Relaxed structures: In2GaAs3

One point defect at a time was put into In2GaAs3: In-on-Ga antisite (site 1 of 2); In vacancy (site 2 of 4). The perfect cell has 24 atoms. Its lattice was held, and the atoms relaxed.

In2GaAs3 (Pm), relaxed in r2SCAN:
{"group": "Pm", "cell": {"a": 7.307, "b": 4.213, "c": 10.317, "beta": 90.03}, "sites": [["As", "1a", 0.0044, 0, 0.9811], ["As", "1a", 0.3173, 0, 0.3481], ["As", "1a", 0.68, 0, 0.6706], ["As", "1b", 0.1531, 0.5, 0.663], ["As", "1b", 0.4978, 0.5, 0.0055], ["As", "1b", 0.8501, 0.5, 0.3314], ["Ga", "1a", 0.0016, 0, 0.7427], ["Ga", "1b", 0.1623, 0.5, 0.4233], ["In", "1a", 0.3273, 0, 0.0918], ["In", "1a", 0.6693, 0, 0.416], ["In", "1b", 0.4965, 0.5, 0.7507], ["In", "1b", 0.8403, 0.5, 0.0757]]}

In2GaAs3 (Pm), relaxed in PBEsol:
{"group": "Pm", "cell": {"a": 7.294, "b": 4.198, "c": 10.301, "beta": 90.02}, "sites": [["As", "1a", 0.1534, 0, 0.663], ["As", "1a", 0.4979, 0, 0.0053], ["As", "1a", 0.8501, 0, 0.3314], ["As", "1b", 0.0047, 0.5, 0.9812], ["As", "1b", 0.3176, 0.5, 0.3481], ["As", "1b", 0.6799, 0.5, 0.6704], ["Ga", "1a", 0.1626, 0, 0.4233], ["Ga", "1b", 0.0018, 0.5, 0.7426], ["In", "1a", 0.4961, 0, 0.7507], ["In", "1a", 0.84, 0, 0.0761], ["In", "1b", 0.3269, 0.5, 0.0921], ["In", "1b", 0.6689, 0.5, 0.4159]]}

A neutral In-on-Ga antisite (site 1 of 2) in In2GaAs3 (Pm), 24-atom cell, relaxed in r2SCAN:
24
Lattice="0 -8.4267 0 7.3069 -4.2133 -0.0018 -0.0025 4.2133 10.3166" pbc="T T T"
As 7.287 -8.434 0.169
As 7.287 -4.206 0.169
Ga 7.301 -8.439 2.617
In 3.659 -6.32 2.589
Ga 7.301 -4.201 2.617
In 3.678 -2.107 2.566
As 6.194 -6.32 3.344
As 2.331 -4.206 3.401
As 2.331 -0.007 3.401
As 6.187 -10.533 3.467
Ga 6.113 -2.107 5.943
In 6.108 -6.32 5.954
In 2.411 -4.214 6.022
In 2.411 0 6.022
As 4.935 -4.117 6.772
As 4.935 -0.096 6.772
As 1.199 -2.107 6.947
As 1.091 2.107 6.886
In 4.906 -4.196 9.401
In 4.906 -0.017 9.401
In 1.194 -2.107 9.549
In 1.168 2.107 9.522
As 3.667 -6.32 10.255
As 3.667 -2.107 10.306

A neutral In-on-Ga antisite (site 1 of 2) in In2GaAs3 (Pm), 24-atom cell, relaxed in PBEsol:
24
Lattice="0 -8.3953 0 7.2944 -4.1977 -0.0015 -0.0021 4.1977 10.3006" pbc="T T T"
As 7.273 -8.402 0.168
As 7.273 -4.191 0.168
Ga 7.287 -8.409 2.615
In 3.655 -6.296 2.589
Ga 7.287 -4.184 2.615
In 3.674 -2.099 2.562
As 6.181 -6.296 3.341
As 2.327 -4.19 3.397
As 2.327 -0.008 3.397
As 6.174 -10.494 3.461
In 6.097 -6.296 5.944
Ga 6.104 -2.099 5.932
In 2.41 -4.199 6.012
In 2.41 0.001 6.012
As 4.925 -4.103 6.763
As 4.925 -0.095 6.763
As 1.196 -2.099 6.936
As 1.09 2.099 6.876
In 4.9 -4.181 9.383
In 4.9 -0.017 9.383
In 1.193 -2.099 9.531
In 1.169 2.099 9.504
As 3.661 -6.296 10.24
As 3.659 -2.099 10.294

A neutral In vacancy (site 2 of 4) in In2GaAs3 (Pm), 24-atom cell, relaxed in r2SCAN:
23
Lattice="0 -8.4267 0 7.3069 -4.2133 -0.0018 -0.0025 4.2133 10.3166" pbc="T T T"
As 7.272 -8.427 0.169
As 0.018 0 0.187
In 3.609 -6.405 2.641
In 3.609 -2.022 2.641
Ga 7.284 -8.427 2.651
Ga 0.066 0 2.695
As 6.163 -10.541 3.447
As 6.163 -6.313 3.447
As 2.327 -4.213 3.388
As 2.312 0 3.761
Ga 6.147 -6.3 5.93
Ga 6.147 -2.126 5.93
In 2.337 -4.213 6.028
As 5.095 -8.427 6.741
As 4.947 -4.213 6.696
As 1.159 -1.934 6.777
As 1.159 1.934 6.777
In 4.903 -4.213 9.351
In 1.162 -2.086 9.417
In 4.912 0 9.395
In 1.162 2.086 9.417
As 3.638 -6.307 10.293
As 3.638 -2.119 10.293

A neutral In vacancy (site 2 of 4) in In2GaAs3 (Pm), 24-atom cell, relaxed in PBEsol:
23
Lattice="0 -8.3953 0 7.2944 -4.1977 -0.0015 -0.0021 4.1977 10.3006" pbc="T T T"
As 7.264 -8.395 0.156
As 0.031 0 0.162
Ga 7.268 -8.395 2.646
In 3.594 -6.406 2.661
In 3.594 -1.99 2.661
Ga 0.072 0 2.683
As 2.325 -4.198 3.392
As 6.149 -10.501 3.452
As 6.149 -6.29 3.452
As 2.284 0 3.869
Ga 6.147 -6.308 5.949
Ga 6.147 -2.087 5.949
In 2.323 -4.198 6.039
As 4.97 -8.395 6.7
As 4.945 -4.198 6.673
As 1.207 -1.855 6.716
As 1.207 1.855 6.716
In 4.895 -4.198 9.323
In 1.174 -2.072 9.36
In 4.909 0 9.362
In 1.174 2.072 9.36
As 3.631 -6.284 10.296
As 3.631 -2.111 10.296
